Computed properties of NbNi4 (R-3m)

NbNi4 was modelled from NbAu4 (R-3m) by replacing Au by Ni.

Our DFT code relaxed the cell in r2SCAN, with our DFT code's soft PAW datasets, plane waves to 500 eV, Gaussian smearing of 0.1 eV. A copy was also relaxed with PBEsol (our DFT code) and the machine-learned potential PET-OMat-S.

Computing times, on virtual CPUs of a shared AMD EPYC server
Method | k-points | One run
r2SCAN (our DFT code) | 15×15×15 | 2 min on 2 CPUs
r2SCAN (VASP) | 15×15×15 | not given
PBEsol (our DFT code) | 15×15×15 | 2 min on 1 CPU
r2SCAN+rVV10 (our DFT code) | 15×15×15 | 1.9 min on 2 CPUs
HSE06 (our DFT code) | 12×12×12 | 3.8 min on 16 CPUs
PET-OMat-S | n/a | under 1 s on 1 CPU
PBEsol+DMFT (w2dynamics) | 14×14×14 | not given
One run is the wall time to compute the 5-atom cell from scratch, at fixed geometry with those k-points, plus any analysis of its bands, orbitals and charges, which differs between methods. DMFT's k-points and times are for primitive cells, which can have fewer atoms, and one run covers its bands and all the iterations of its loop.

r2SCAN tends to overstate a metal's moments. The density of states is a broadened average over interpolated bands, and can be 20% or more from the value at the Fermi level itself. Bulk NbNi4 was computed with parallel spins. At its relaxed geometry under PBEsol, one antiparallel start ends within 15 meV per magnetic atom, so the true order is left open. That test may not hold for r2SCAN, which finds much larger moments.

data_NbNi4
_symmetry_space_group_name_H-M 'R-3m'
_symmetry_Int_Tables_number 166
_cell_length_a 2.602
_cell_length_b 2.602
_cell_length_c 31.193
_cell_angle_alpha 90
_cell_angle_beta 90
_cell_angle_gamma 120
loop_
_atom_site_label
_atom_site_fract_x
_atom_site_fract_y
_atom_site_fract_z
Nb1 0 0 0
Ni1 0 0 0.1976
Ni2 0 0 0.4064

Formation energy (eV/atom): r2SCAN gives 0.166, PBEsol gives 0.135, PET-OMat-S gives 0.146
Spin moment per atom (μB): r2SCAN gives 0.52, PBEsol gives 0.35
Volume per atom (Å³): r2SCAN gives 12.19, PBEsol gives 11.96, PET-OMat-S gives 12.51
Bulk modulus (GPa): PET-OMat-S gives 176
Density of states at E_F (states/eV per atom): r2SCAN gives 1.16, PBEsol gives 1.56

It has no band gap in r2SCAN, and the states at the Fermi level are mainly Ni d. Dynamical mean-field theory (PBEsol+DMFT in w2dynamics; U = 3 eV and J = 0.48 eV on Nb d; U = 8.5 eV and J = 0.93 eV on Ni d) describes the paramagnet at 600 K. Such results depend on U and J. The paramagnet is a Fermi liquid. It has a mass enhancement of 2.2 and no large unscreened d moment.

At 0 K, PET-OMat-S finds no imaginary vibration in a supercell of 80 atoms. In r2SCAN it is unstable against its elements.